Computed properties of Ca4GaSn (P4/mmm)

This crystal was derived from Ca4GaSb (P4/mmm) by replacing Sb by Sn.

How was it computed?
Our DFT code relaxed the cell in PBEsol, with our DFT code's soft PAW datasets, plane waves to 420 eV, Gaussian smearing of 0.1 eV. A copy was also relaxed with the machine-learned potential PET-MAD-S 1.6.

Computing times, on virtual CPUs of a shared AMD EPYC server
Method | k-points | One run
PBEsol (our DFT code) | 7×7×5 | 24 s on 1 CPU
r2SCAN (our DFT code) | 7×7×5 | 35 s on 1 CPU
v2-sregTM (VASP) | 7×7×5 | not given
HSE06 (our DFT code) | 6×6×4 | 36 s on 4 CPUs
PET-MAD-S 1.6 | n/a | under 1 s on 1 CPU
One run is the wall time to compute the 6-atom cell from scratch, at fixed geometry with those k-points, plus any analysis of its bands, orbitals and charges, which differs between methods.

The plasma energy is the unscreened one, from the bands' slopes on the Fermi surface, which was sampled on a fine grid of its own, and not on the k-mesh. It is not the plasmon's energy, which is shifted by transitions between bands. Among metals that have been measured, Drude fits to optical data mostly come within 10% of such values for simple and noble metals. They are up to about 40% lower for transition metals and their compounds, and lower still for strongly correlated ones. The mean over directions is a root mean square, and can be far from the value in any one direction: here the values in the basal plane and along c differ by a factor of up to 2.2. The product ρλ of resistivity and mean free path follows from the Fermi surface alone, which was sampled on a fine grid of its own, and not on the k-mesh. It assumes one mean free path λ for all electrons, and gives neither ρ nor λ by itself. The smaller it is, the less resistivity a thin film's or wire's surfaces add. As a guide to real films it is rough: among metals that have been measured, fits to resistivity against thickness match it for some, and are larger for most, at times tenfold. The mean over directions is a harmonic one, and can be far from the value in any one direction: here the values in the basal plane and along c differ by a factor of up to 3.0.

Where are the atoms?
{"space_group": "P4/mmm (No. 123)", "abc_angstrom": [5.172, 5.172, 7.495], "angles": [90, 90, 90], "sites": [["Ca", "4i", 0, 0.5, 0.2474], ["Ga", "1a", 0, 0, 0], ["Sn", "1d", 0.5, 0.5, 0.5]]}

What does the calculation predict?
Property | PBEsol | PET-MAD-S 1.6
Formation energy (eV/atom) | −0.408 | −0.513
Volume per atom (Å³) | 33.42 | 34.85
Drude plasma energy (mean over directions), in eV | 2.04 | n/a
Resistivity times mean free path, ρλ (mean over directions), in 10⁻¹⁶ Ω m² | 26.8 | n/a

It has no band gap in PBEsol, and the states at the Fermi level are mainly Ga p and Sn p. It has none in HSE06 either.

What is known of its stability?
At 0 K, PBEsol finds no imaginary vibration in a supercell of 48 atoms.